Relaxed structures: KLaRu2O6

Biaxial strain was applied to KLaRu2O6 in the (001) plane. Positive strain is tensile. Indices refer to the conventional cell of the ordered crystal (Amm2). The atoms and the rest of the lattice relaxed, so that the only stress is the imposed one.

KLaRu2O6 (Amm2), +1.5% biaxial strain in the (001) plane, relaxed in PBEsol:
{"group": "Amm2", "cell": {"a": 7.465, "b": 3.265, "c": 9.989}, "sites": [["K", "2b", 0.5, 0, 0.7511], ["La", "2a", 0, 0, 0.2516], ["O", "2a", 0, 0, 0.9411], ["O", "2b", 0.5, 0, 0.0383], ["O", "4c", 0.1943, 0, 0.6227], ["O", "4c", 0.2764, 0, 0.3824], ["Ru", "4c", 0.2546, 0, 0.0039]]}

KLaRu2O6 (Amm2), +3% biaxial strain in the (001) plane, relaxed in PBEsol:
{"group": "Amm2", "cell": {"a": 7.576, "b": 3.313, "c": 9.842}, "sites": [["K", "2b", 0.5, 0, 0.7502], ["La", "2a", 0, 0, 0.252], ["O", "2a", 0, 0, 0.9431], ["O", "2b", 0.5, 0, 0.0372], ["O", "4c", 0.1954, 0, 0.6231], ["O", "4c", 0.275, 0, 0.3819], ["Ru", "4c", 0.2552, 0, 0.0037]]}

KLaRu2O6 (Amm2), +4.5% biaxial strain in the (001) plane, relaxed in PBEsol:
{"group": "Amm2", "cell": {"a": 7.686, "b": 3.361, "c": 9.701}, "sites": [["K", "2b", 0.5, 0, 0.749], ["La", "2a", 0, 0, 0.2526], ["O", "2a", 0, 0, 0.9456], ["O", "2b", 0.5, 0, 0.0355], ["O", "4c", 0.1966, 0, 0.6237], ["O", "4c", 0.2736, 0, 0.3814], ["Ru", "4c", 0.2557, 0, 0.0036]]}

KLaRu2O6 (Amm2), +4.5% biaxial strain in the (001) plane, other dimensions held, relaxed in PBEsol:
{"group": "Amm2", "cell": {"a": 7.686, "b": 3.361, "c": 10.145}, "sites": [["K", "2b", 0.5, 0, 0.75], ["La", "2a", 0, 0, 0.2558], ["O", "2a", 0, 0, 0.9408], ["O", "2b", 0.5, 0, 0.0345], ["O", "4c", 0.1953, 0, 0.6208], ["O", "4c", 0.2712, 0, 0.3849], ["Ru", "4c", 0.2552, 0, 0.0038]]}
